Y2Ga3N5 (Immm)

Y2Ga3N5 was built from Y2Sc3N5 (Immm; itself made from ScN by substitution) by replacing Sc by Ga.

We optimised the atoms and lattice with plane-wave PBEsol in VASP, keeping the symmetry. We then ran all-electron PBE (FLEUR) on the result. For comparison we relaxed it with the machine-learned potential PET-MAD-S 1.6 and r2SCAN (VASP).

Computing times, on virtual CPUs of a shared server
Method | k-points | One run
PBEsol (VASP) | 8×8×8 | not given
PBE (FLEUR) | 8×8×8 | 9.8 min on 4 CPUs
r2SCAN (VASP) | 8×8×8 | not given
PET-MAD-S 1.6 | n/a | under 1 s on 1 CPU
One run is the wall time to compute the 10-atom cell from scratch, at fixed geometry with those k-points, plus any analysis of its bands, orbitals and charges, which differs between methods.

A machine-learned potential finds that this structure, once disturbed, distorts and gains at least 185 meV per atom.

The crystal is orthorhombic (Immm). Its primitive cell in extended XYZ format, in Å:
10
Lattice="-3.1655 0 0 0 4.6603 0 1.5827 -2.3301 -7.8669" pbc="T T T"
N -1.583 0 -3.394
N 0 2.33 -1.536
N -1.583 0 0
N -1.583 0 -6.331
N 0 2.33 -4.473
Ga -1.583 2.33 -3.165
Ga -1.583 2.33 0
Ga 0 0 -4.702
Y 0 0 -1.664
Y -1.583 2.33 -6.203

Y has 6 N at 2.30 to 2.34 Å; Ga has 6 N at 2.05 to 2.34 Å.

At 0 K, PBEsol finds it unstable, with imaginary vibration at the zone centre (down to 333i cm⁻¹).

Property | Method and value
Band gap (eV) | PBEsol gives 0.33, r2SCAN gives 0.71, PBE gives 0.37
Formation energy (eV/atom) | PBEsol gives −0.724, PET-MAD-S 1.6 gives −0.779
Volume per atom (Å³) | PBEsol gives 11.61, PET-MAD-S 1.6 gives 11.71, r2SCAN gives 11.75
Harmonic-mean electron mass (m_e) | PBE gives 0.079
Harmonic-mean hole mass (m_e) | PBE gives 0.20
Highest TO phonon at Γ (cm⁻¹) | PBEsol gives 645, PET-MAD-S 1.6 gives 683, r2SCAN gives 667

In PBEsol the gap is direct; the valence edge is mainly N p; the conduction edge is mainly Ga s and N s.